Relaxed structures: HfSiS

Films of HfSiS with (100) faces were cut to different thicknesses. Each has the bulk's composition, and bare surfaces. The in-plane lattice was held at the bulk's, and all atoms relaxed.

The (100) surface of HfSiS (P4/nmm), 3.5 Å film, relaxed in PBEsol (Quantum ESPRESSO):
6
Lattice="3.5114 0 0 0 7.9299 0 0 0 14.7504" pbc="T T F"
S 0 3.633 5.849
Si 1.756 7.451 6.802
Hf 1.756 2.453 7.245
Hf 0 5.477 7.505
Si 0 0.479 7.948
S 1.756 4.297 8.901

The (100) surface of HfSiS (P4/nmm), 5.3 Å film, relaxed in PBEsol (Quantum ESPRESSO):
9
Lattice="3.5114 0 0 0 7.9299 0 0 0 16.5008" pbc="T T F"
S 0 3.11 6.466
Si 1.756 7.833 6.487
Hf 0 5.716 6.643
Hf 1.756 2.318 8.25
S 1.756 4.907 8.25
Si 0 7.915 8.25
Hf 0 5.716 9.858
S 0 3.11 10.035
Si 1.756 7.833 10.014

The (100) surface of HfSiS (P4/nmm), 7.0 Å film, relaxed in PBEsol (Quantum ESPRESSO):
12
Lattice="3.5114 0 0 0 7.9299 0 0 0 18.2512" pbc="T T F"
S 0 3.151 6.251
Si 1.756 7.72 6.476
Hf 0 5.615 6.865
Hf 1.756 2.251 7.946
Si 0 0.024 8.159
S 1.756 4.936 8.497
S 0 2.994 9.754
Si 1.756 7.906 10.093
Hf 0 5.679 10.306
Hf 1.756 2.315 11.387
Si 0 0.21 11.776
S 1.756 4.778 12

The (100) surface of HfSiS (P4/nmm), 8.8 Å film, relaxed in PBEsol (Quantum ESPRESSO):
15
Lattice="3.5114 0 0 0 7.9299 0 0 0 20.0016" pbc="T T F"
S 0 3.12 6.392
Si 1.756 7.787 6.42
Hf 0 5.669 6.731
Hf 1.756 2.246 8.12
Si 0 0.031 8.16
S 1.756 4.89 8.351
Si 1.756 0.08 10.001
S 0 3.004 10.001
Hf 0 5.819 10.001
S 1.756 4.89 11.65
Si 0 0.031 11.842
Hf 1.756 2.246 11.882
Hf 0 5.669 13.27
S 0 3.12 13.609
Si 1.756 7.787 13.581
